Relaxed structures: CsH2PO4

One point defect at a time was put into CsH2PO4: O vacancy (5-fold site); Cs vacancy; O interstitial. The perfect cell has 32 atoms. Its lattice was held, and the atoms relaxed.

CsH2PO4 (P21/m), relaxed in r2SCAN:
{"group": "P2_1/m", "cell": {"a": 4.917, "b": 6.295, "c": 7.883, "beta": 107.89}, "sites": [["Cs", "2e", 0.237, 0.75, 0.2657], ["H", "2b", 0.5, 0, 0], ["H", "2e", 0.173, 0.25, 0.3508], ["O", "2e", 0.0035, 0.75, 0.611], ["O", "2e", 0.4704, 0.25, 0.3195], ["O", "4f", 0.2949, 0.5485, 0.8787], ["P", "2e", 0.2965, 0.75, 0.767]]}

CsH2PO4 (P21/m), relaxed in PBEsol:
{"group": "P2_1/m", "cell": {"a": 4.889, "b": 6.27, "c": 7.829, "beta": 105.32}, "sites": [["Cs", "2e", 0.2221, 0.75, 0.2673], ["H", "2b", 0.5, 0, 0], ["H", "2e", 0.1742, 0.25, 0.3462], ["O", "2e", 0.0135, 0.75, 0.6162], ["O", "2e", 0.4643, 0.25, 0.3269], ["O", "4f", 0.2996, 0.5464, 0.8796], ["P", "2e", 0.3014, 0.75, 0.7669]]}

A neutral O vacancy (5-fold site) in CsH2PO4 (P21/m), 32-atom cell, relaxed in r2SCAN (doubtful: the cell's symmetry or starting geometry may have kept it from a lower structure):
31
Lattice="4.9172 6.295 -0.0154 -4.9172 6.295 0.0154 -2.4722 0 7.5099" pbc="T T T"
H 2.328 6.269 0.17
H 2.328 9.469 0.17
O 1.741 3.518 0.899
O -3.176 5.925 0.915
O 1.689 6.052 0.975
O 1.689 9.685 0.975
P -2.927 4.713 1.794
P 1.99 4.729 1.778
Cs -0.479 1.574 1.851
Cs -0.61 7.869 2.043
O -1.573 4.655 2.448
O -1.573 11.082 2.448
H -0.033 4.719 2.662
H -0.033 11.019 2.662
O 0.926 4.762 2.948
O -3.991 4.681 2.964
O -3.436 7.869 4.543
O 1.587 7.869 4.593
H -2.487 7.869 4.868
H -2.425 1.574 4.961
O -0.86 7.869 5.047
Cs -1.922 4.772 5.536
Cs -1.922 10.965 5.536
P -4.593 7.869 5.655
P 0.466 7.869 5.776
O -4.131 6.604 6.542
O -4.131 9.134 6.542
O -4.197 2.843 6.608
O 0.721 6.599 6.593
H -4.766 6.328 7.302
H -4.766 9.41 7.302

A neutral O vacancy (5-fold site) in CsH2PO4 (P21/m), 32-atom cell, relaxed in PBEsol (doubtful: the cell's symmetry or starting geometry may have kept it from a lower structure):
31
Lattice="4.8876 6.2699 -0.126 -4.8876 6.2699 0.126 -2.6258 0 7.6213" pbc="T T T"
H 2.356 6.257 0.043
H 2.356 9.418 0.043
O 1.779 3.484 0.895
O 1.692 6.034 0.886
O 1.692 9.641 0.886
O -3.109 5.921 1.021
P 1.991 4.743 1.74
Cs -0.42 1.567 1.871
P -2.896 4.662 1.866
Cs -0.533 7.837 2.056
O -1.545 4.569 2.552
H -0.082 4.7 2.645
H -0.082 10.975 2.645
O -1.545 11.106 2.552
O 0.917 4.785 2.9
O -3.97 4.62 3.026
O 1.429 7.837 4.637
O -3.638 7.837 4.7
H -2.657 7.837 4.983
O -1.037 7.837 5.047
H -2.532 1.567 5.113
Cs -2.136 4.77 5.608
Cs -2.136 10.904 5.608
P -4.779 7.837 5.842
P 0.288 7.837 5.796
O 0.534 6.56 6.624
O -4.311 6.563 6.717
O -4.311 9.112 6.717
O -4.353 2.845 6.75
H -4.938 6.284 7.531
H -4.938 9.391 7.531

A neutral Cs vacancy in CsH2PO4 (P21/m), 32-atom cell, spin-polarized, relaxed in r2SCAN (doubtful: the cell's symmetry or starting geometry may have kept it from a lower structure):
31
Lattice="4.9172 6.295 -0.0154 -4.9172 6.295 0.0154 -2.4722 0 7.5099" pbc="T T T"
O 1.682 3.464 0.932
O 1.682 5.979 0.932
O -3.243 5.986 0.972
O 1.674 9.752 0.957
P -2.998 4.721 1.793
P 1.942 4.721 1.773
Cs -0.537 1.56 2.034
Cs -0.537 7.882 2.034
O -1.61 4.721 2.405
O -1.584 11.016 2.374
H -0.03 4.721 2.69
H -0.041 11.016 2.78
O -3.992 4.721 3.03
O 0.917 4.721 2.98
O -3.389 7.885 4.621
O 1.528 7.852 4.605
H -2.428 1.524 4.909
H -2.428 7.919 4.909
O -0.903 1.775 5.122
O -0.903 7.667 5.122
Cs -1.945 4.721 5.523
P 0.448 7.827 5.73
P -4.469 7.91 5.745
O -4.267 2.876 6.517
O -4.267 6.567 6.517
O 0.842 6.651 6.67
O -4.075 9.087 6.685
H -4.921 6.321 7.272
H -0.004 9.416 7.257
H 0.153 6.361 7.384
H -4.764 9.377 7.399

A neutral Cs vacancy in CsH2PO4 (P21/m), 32-atom cell, spin-polarized, relaxed in PBEsol (doubtful: the cell's symmetry or starting geometry may have kept it from a lower structure):
31
Lattice="4.8876 6.2699 -0.126 -4.8876 6.2699 0.126 -2.6258 0 7.6213" pbc="T T T"
O 1.614 3.441 0.839
O 1.614 5.964 0.839
O 1.758 9.692 0.914
O -3.13 5.983 1.04
P 1.914 4.702 1.685
P -2.939 4.702 1.869
Cs -0.468 1.54 2.088
Cs -0.468 7.865 2.088
O -1.556 10.972 2.344
O -1.579 4.702 2.567
H -0.058 4.702 2.686
H -0.104 10.972 2.654
O 0.931 4.702 2.92
O -3.999 4.702 3.047
O 1.366 7.794 4.666
O -3.522 7.881 4.792
H -2.518 1.54 5.05
H -2.518 7.865 5.05
O -1.067 1.819 5.14
O -1.067 7.586 5.14
Cs -2.153 4.702 5.601
P 0.275 7.811 5.785
P -4.612 7.864 5.911
O -4.463 2.937 6.608
O -4.463 6.468 6.608
O 0.653 6.697 6.809
O -4.235 8.978 6.935
H -0.179 9.426 7.327
H -5.067 6.248 7.453
H -0.097 6.37 7.506
H -4.984 9.305 7.632

A neutral O interstitial in CsH2PO4 (P21/m), 32-atom cell, spin-polarized, relaxed in r2SCAN (doubtful: the cell's symmetry or starting geometry may have kept it from a lower structure):
33
Lattice="4.9172 6.295 -0.0154 -4.9172 6.295 0.0154 -2.4722 0 7.5099" pbc="T T T"
H -2.481 3.205 0.152
H -2.481 6.238 0.152
O -0.566 11.016 0.576
O 1.801 3.451 0.938
O 1.801 5.992 0.938
O -3.058 5.996 1.043
O 1.86 9.741 1.027
P 2.025 4.721 1.754
Cs -0.497 1.531 1.907
P -2.815 4.721 1.893
Cs -0.497 7.912 1.907
O -1.541 11.016 2.519
O -1.494 4.721 2.587
H 0.05 4.721 2.741
H 0.03 11.016 2.693
O -3.93 4.721 2.997
O 1.016 4.721 2.981
O -3.508 7.786 4.502
O 1.409 7.951 4.487
H -2.549 1.587 4.779
H -2.549 7.855 4.779
O -1.008 1.442 5.024
O -1.008 8.001 5.024
Cs -1.92 11.016 5.441
Cs -1.97 4.721 5.639
P -4.565 7.777 5.673
P 0.352 7.961 5.657
O 0.615 6.605 6.402
O -4.302 9.133 6.418
O -4.251 2.844 6.591
O -4.251 6.599 6.591
H 0.087 6.376 7.273
H -4.83 9.361 7.288

A neutral O interstitial in CsH2PO4 (P21/m), 32-atom cell, spin-polarized, relaxed in PBEsol (doubtful: the cell's symmetry or starting geometry may have kept it from a lower structure):
33
Lattice="4.8876 6.2699 -0.126 -4.8876 6.2699 0.126 -2.6258 0 7.6213" pbc="T T T"
H -2.387 3.145 0.118
H -2.387 6.26 0.118
O -0.576 10.972 0.649
O 1.816 3.423 0.877
O 1.816 5.982 0.877
O -3.003 3.419 1.096
O -3.003 5.986 1.096
P 2.028 4.702 1.71
Cs -0.454 1.48 1.941
P -2.783 4.702 1.939
Cs -0.454 7.925 1.941
O -1.52 10.972 2.618
O -1.463 4.702 2.678
H -0.033 4.702 2.682
H 0.021 10.972 2.689
O 0.987 4.702 2.893
O -3.883 4.702 3.078
O 1.244 7.921 4.548
O -3.644 7.754 4.674
H -2.646 1.548 4.925
H -2.646 7.857 4.925
O -1.182 1.347 5.045
O -1.182 8.057 5.045
Cs -2.178 10.972 5.586
Cs -2.168 4.702 5.652
P 0.172 7.92 5.704
P -4.715 7.755 5.83
O 0.353 6.556 6.441
O -4.535 9.119 6.567
O -4.361 2.83 6.769
O -4.361 6.575 6.769
H -0.164 3.098 7.399
H -0.164 6.307 7.399
